Relaxed structures: Sc4BiSb3Se4

In Sc4BiSb3Se4, every Se atom was replaced by S or Te. Each began in the structure of Sc4BiSb3Se4, and the atoms and the lattice relaxed within its symmetry.

Sc4BiSb3Se4 (I4mm), relaxed in OFR2 (VASP):
{"group": "I4mm", "cell": {"a": 5.41, "c": 19.627}, "sites": [["Bi", "2a", 0, 0, 0.4668], ["Sb", "2a", 0, 0, 0.9715], ["Sb", "4b", 0, 0.5, 0.0326], ["Sc", "2a", 0, 0, 0.3107], ["Sc", "2a", 0, 0, 0.8156], ["Sc", "4b", 0, 0.5, 0.1855], ["Se", "2a", 0, 0, 0.1745], ["Se", "2a", 0, 0, 0.6776], ["Se", "4b", 0, 0.5, 0.3235]]}

Sc4BiSb3Se4 (I4mm), relaxed in r2SCAN+SOC (our DFT code):
{"group": "I4mm", "cell": {"a": 5.468, "c": 19.848}, "sites": [["Bi", "2a", 0, 0, 0.967], ["Sb", "2a", 0, 0, 0.4727], ["Sb", "4b", 0, 0.5, 0.0318], ["Sc", "2a", 0, 0, 0.3172], ["Sc", "2a", 0, 0, 0.8116], ["Sc", "4b", 0, 0.5, 0.1843], ["Se", "2a", 0, 0, 0.1798], ["Se", "2a", 0, 0, 0.6763], ["Se", "4b", 0, 0.5, 0.3216]]}

Sc4BiSb3Se4 (I4mm), relaxed in HISS (our DFT code):
{"group": "I4mm", "cell": {"a": 5.45, "c": 19.6}, "sites": [["Bi", "2a", 0, 0, 0.4684], ["Sb", "2a", 0, 0, 0.9741], ["Sb", "4b", 0, 0.5, 0.0305], ["Sc", "2a", 0, 0, 0.3119], ["Sc", "2a", 0, 0, 0.8186], ["Sc", "4b", 0, 0.5, 0.1835], ["Se", "2a", 0, 0, 0.1755], ["Se", "2a", 0, 0, 0.68], ["Se", "4b", 0, 0.5, 0.3217]]}

Sc4BiSb3Se4 (I4mm), relaxed in HSE06 (our DFT code):
{"group": "I4mm", "cell": {"a": 5.438, "c": 19.69}, "sites": [["Bi", "2a", 0, 0, 0.9673], ["Sb", "2a", 0, 0, 0.4726], ["Sb", "4b", 0, 0.5, 0.032], ["Sc", "2a", 0, 0, 0.3158], ["Sc", "2a", 0, 0, 0.8103], ["Sc", "4b", 0, 0.5, 0.1856], ["Se", "2a", 0, 0, 0.1781], ["Se", "2a", 0, 0, 0.6745], ["Se", "4b", 0, 0.5, 0.3231]]}

Sc4BiSb3S4 (I4mm), relaxed in PBEsol (our DFT code):
{"group": "I4mm", "cell": {"a": 5.188, "c": 19.674}, "sites": [["Bi", "2a", 0, 0, 0.463], ["S", "2a", 0, 0, 0.1793], ["S", "2a", 0, 0, 0.6817], ["S", "4b", 0, 0.5, 0.3189], ["Sb", "2a", 0, 0, 0.9679], ["Sb", "4b", 0, 0.5, 0.0365], ["Sc", "2a", 0, 0, 0.3079], ["Sc", "2a", 0, 0, 0.8117], ["Sc", "4b", 0, 0.5, 0.1889]]}

Sc4BiSb3S4 (I4mm), relaxed in OFR2 (VASP):
{"group": "I4mm", "cell": {"a": 5.229, "c": 19.69}, "sites": [["Bi", "2a", 0, 0, 0.9644], ["S", "2a", 0, 0, 0.1827], ["S", "2a", 0, 0, 0.6802], ["S", "4b", 0, 0.5, 0.318], ["Sb", "2a", 0, 0, 0.4689], ["Sb", "4b", 0, 0.5, 0.0352], ["Sc", "2a", 0, 0, 0.3132], ["Sc", "2a", 0, 0, 0.8093], ["Sc", "4b", 0, 0.5, 0.1875]]}

Sc4BiSb3S4 (I4mm), relaxed in r2SCAN+SOC (our DFT code):
{"group": "I4mm", "cell": {"a": 5.274, "c": 19.907}, "sites": [["Bi", "2a", 0, 0, 0.9641], ["S", "2a", 0, 0, 0.1843], ["S", "2a", 0, 0, 0.6814], ["S", "4b", 0, 0.5, 0.3168], ["Sb", "2a", 0, 0, 0.47], ["Sb", "4b", 0, 0.5, 0.0346], ["Sc", "2a", 0, 0, 0.314], ["Sc", "2a", 0, 0, 0.8095], ["Sc", "4b", 0, 0.5, 0.187]]}

Sc4BiSb3S4 (I4mm), relaxed in HISS (our DFT code):
{"group": "I4mm", "cell": {"a": 5.25, "c": 19.74}, "sites": [["Bi", "2a", 0, 0, 0.9658], ["S", "2a", 0, 0, 0.1846], ["S", "2a", 0, 0, 0.6814], ["S", "4b", 0, 0.5, 0.3164], ["Sb", "2a", 0, 0, 0.4708], ["Sb", "4b", 0, 0.5, 0.0336], ["Sc", "2a", 0, 0, 0.3149], ["Sc", "2a", 0, 0, 0.81], ["Sc", "4b", 0, 0.5, 0.1863]]}

Sc4BiSb3S4 (I4mm), relaxed in HSE06 (our DFT code):
{"group": "I4mm", "cell": {"a": 5.248, "c": 19.797}, "sites": [["Bi", "2a", 0, 0, 0.965], ["S", "2a", 0, 0, 0.1835], ["S", "2a", 0, 0, 0.6807], ["S", "4b", 0, 0.5, 0.3173], ["Sb", "2a", 0, 0, 0.4698], ["Sb", "4b", 0, 0.5, 0.0346], ["Sc", "2a", 0, 0, 0.3135], ["Sc", "2a", 0, 0, 0.8091], ["Sc", "4b", 0, 0.5, 0.1874]]}

Sc4BiSb3Te4 (I4mm), relaxed in PBEsol (our DFT code):
{"group": "I4mm", "cell": {"a": 5.671, "c": 19.538}, "sites": [["Bi", "2a", 0, 0, 0.4695], ["Sb", "2a", 0, 0, 0.973], ["Sb", "4b", 0, 0.5, 0.0304], ["Sc", "2a", 0, 0, 0.3104], ["Sc", "2a", 0, 0, 0.8147], ["Sc", "4b", 0, 0.5, 0.1862], ["Te", "2a", 0, 0, 0.163], ["Te", "2a", 0, 0, 0.6656], ["Te", "4b", 0, 0.5, 0.3353]]}

Sc4BiSb3Te4 (I4mm), relaxed in OFR2 (VASP):
{"group": "I4mm", "cell": {"a": 5.73, "c": 19.635}, "sites": [["Bi", "2a", 0, 0, 0.9718], ["Sb", "2a", 0, 0, 0.4748], ["Sb", "4b", 0, 0.5, 0.0283], ["Sc", "2a", 0, 0, 0.3192], ["Sc", "2a", 0, 0, 0.8143], ["Sc", "4b", 0, 0.5, 0.182], ["Te", "2a", 0, 0, 0.1699], ["Te", "2a", 0, 0, 0.6669], ["Te", "4b", 0, 0.5, 0.3313]]}

Sc4BiSb3Te4 (I4mm), relaxed in r2SCAN+SOC (our DFT code):
{"group": "I4mm", "cell": {"a": 5.8, "c": 19.955}, "sites": [["Bi", "2a", 0, 0, 0.9722], ["Sb", "2a", 0, 0, 0.476], ["Sb", "4b", 0, 0.5, 0.0276], ["Sc", "2a", 0, 0, 0.322], ["Sc", "2a", 0, 0, 0.8158], ["Sc", "4b", 0, 0.5, 0.1797], ["Te", "2a", 0, 0, 0.1736], ["Te", "2a", 0, 0, 0.6698], ["Te", "4b", 0, 0.5, 0.328]]}

Sc4BiSb3Te4 (I4mm), relaxed in HISS (our DFT code):
{"group": "I4mm", "cell": {"a": 5.776, "c": 19.743}, "sites": [["Bi", "2a", 0, 0, 0.9737], ["Sb", "2a", 0, 0, 0.4771], ["Sb", "4b", 0, 0.5, 0.0262], ["Sc", "2a", 0, 0, 0.3233], ["Sc", "2a", 0, 0, 0.8166], ["Sc", "4b", 0, 0.5, 0.1788], ["Te", "2a", 0, 0, 0.1739], ["Te", "2a", 0, 0, 0.6694], ["Te", "4b", 0, 0.5, 0.3279]]}

Sc4BiSb3Te4 (I4mm), relaxed in HSE06 (our DFT code):
{"group": "I4mm", "cell": {"a": 5.76, "c": 19.71}, "sites": [["Bi", "2a", 0, 0, 0.4725], ["Sb", "2a", 0, 0, 0.9756], ["Sb", "4b", 0, 0.5, 0.0277], ["Sc", "2a", 0, 0, 0.3143], ["Sc", "2a", 0, 0, 0.8197], ["Sc", "4b", 0, 0.5, 0.1817], ["Te", "2a", 0, 0, 0.167], ["Te", "2a", 0, 0, 0.6705], ["Te", "4b", 0, 0.5, 0.3308]]}

Sc4BiSb3Te4 (I4mm), held on the lattice of Sc4BiSb3Se4, relaxed in r2SCAN (our DFT code):
{"group": "I4mm", "cell": {"a": 5.462, "c": 19.879}, "sites": [["Bi", "2a", 0, 0, 0.9673], ["Sb", "2a", 0, 0, 0.4717], ["Sb", "4b", 0, 0.5, 0.0324], ["Sc", "2a", 0, 0, 0.3112], ["Sc", "2a", 0, 0, 0.8073], ["Sc", "4b", 0, 0.5, 0.1892], ["Te", "2a", 0, 0, 0.1641], ["Te", "2a", 0, 0, 0.6619], ["Te", "4b", 0, 0.5, 0.3366]]}

Sc4BiSb3Te4 (I4mm), held on the lattice of Sc4BiSb3Se4, relaxed in PBEsol (our DFT code):
{"group": "I4mm", "cell": {"a": 5.366, "c": 19.598}, "sites": [["Bi", "2a", 0, 0, 0.4655], ["Sb", "2a", 0, 0, 0.9694], ["Sb", "4b", 0, 0.5, 0.0345], ["Sc", "2a", 0, 0, 0.3044], ["Sc", "2a", 0, 0, 0.8076], ["Sc", "4b", 0, 0.5, 0.1925], ["Te", "2a", 0, 0, 0.1578], ["Te", "2a", 0, 0, 0.6597], ["Te", "4b", 0, 0.5, 0.3407]]}

Sc4BiSb3Te4 (I4mm), held on the lattice of Sc4BiSb3Se4, relaxed in OFR2 (VASP):
{"group": "I4mm", "cell": {"a": 5.41, "c": 19.63}, "sites": [["Bi", "2a", 0, 0, 0.4668], ["Sb", "2a", 0, 0, 0.9708], ["Sb", "4b", 0, 0.5, 0.033], ["Sc", "2a", 0, 0, 0.3065], ["Sc", "2a", 0, 0, 0.8102], ["Sc", "4b", 0, 0.5, 0.1902], ["Te", "2a", 0, 0, 0.1599], ["Te", "2a", 0, 0, 0.662], ["Te", "4b", 0, 0.5, 0.3387]]}

Sc4BiSb3Te4 (I4mm), held on the lattice of Sc4BiSb3Se4, relaxed in r2SCAN+SOC (our DFT code):
{"group": "I4mm", "cell": {"a": 5.468, "c": 19.849}, "sites": [["Bi", "2a", 0, 0, 0.9672], ["Sb", "2a", 0, 0, 0.4718], ["Sb", "4b", 0, 0.5, 0.0324], ["Sc", "2a", 0, 0, 0.3115], ["Sc", "2a", 0, 0, 0.8075], ["Sc", "4b", 0, 0.5, 0.189], ["Te", "2a", 0, 0, 0.1642], ["Te", "2a", 0, 0, 0.6619], ["Te", "4b", 0, 0.5, 0.3365]]}

Sc4BiSb3Te4 (I4mm), held on the lattice of Sc4BiSb3Se4, relaxed in HISS (our DFT code):
{"group": "I4mm", "cell": {"a": 5.449, "c": 19.608}, "sites": [["Bi", "2a", 0, 0, 0.9682], ["Sb", "2a", 0, 0, 0.4725], ["Sb", "4b", 0, 0.5, 0.0314], ["Sc", "2a", 0, 0, 0.3125], ["Sc", "2a", 0, 0, 0.8083], ["Sc", "4b", 0, 0.5, 0.1882], ["Te", "2a", 0, 0, 0.1639], ["Te", "2a", 0, 0, 0.6614], ["Te", "4b", 0, 0.5, 0.337]]}

Sc4BiSb3Te4 (I4mm), held on the lattice of Sc4BiSb3Se4, relaxed in HSE06 (our DFT code):
{"group": "I4mm", "cell": {"a": 5.437, "c": 19.69}, "sites": [["Bi", "2a", 0, 0, 0.9672], ["Sb", "2a", 0, 0, 0.4716], ["Sb", "4b", 0, 0.5, 0.0325], ["Sc", "2a", 0, 0, 0.3106], ["Sc", "2a", 0, 0, 0.8067], ["Sc", "4b", 0, 0.5, 0.1898], ["Te", "2a", 0, 0, 0.1624], ["Te", "2a", 0, 0, 0.6601], ["Te", "4b", 0, 0.5, 0.3383]]}
